Relaxed structures: SnTiN2

In SnTiN2 at 15 GPa, every Sn atom was replaced by Si, Ge, Pt or Pb. Each began in the structure of SnTiN2, and the atoms and the lattice relaxed at 15 GPa within its symmetry.

SiTiN2 (R-3m), at 15 GPa, relaxed in PBEsol (GPAW):
{"group": "R-3m", "cell": {"a": 2.722, "c": 15.148}, "sites": [["N", "6c", 0, 0, 0.2659], ["Si", "3a", 0, 0, 0], ["Ti", "3b", 0, 0, 0.5]]}

GeTiN2 (R-3m), at 15 GPa, relaxed in PBEsol (GPAW):
{"group": "R-3m", "cell": {"a": 2.848, "c": 15.58}, "sites": [["Ge", "3a", 0, 0, 0], ["N", "6c", 0, 0, 0.2555], ["Ti", "3b", 0, 0, 0.5]]}

PtTiN2 (R-3m), at 15 GPa, relaxed in PBEsol (GPAW):
{"group": "R-3m", "cell": {"a": 3.116, "c": 13.92}, "sites": [["N", "6c", 0, 0, 0.24], ["Pt", "3a", 0, 0, 0], ["Ti", "3b", 0, 0, 0.5]]}

PbTiN2 (R-3m), at 15 GPa, relaxed in PBEsol (GPAW):
{"group": "R-3m", "cell": {"a": 3.072, "c": 17.37}, "sites": [["N", "6c", 0, 0, 0.2281], ["Pb", "3a", 0, 0, 0], ["Ti", "3b", 0, 0, 0.5]]}
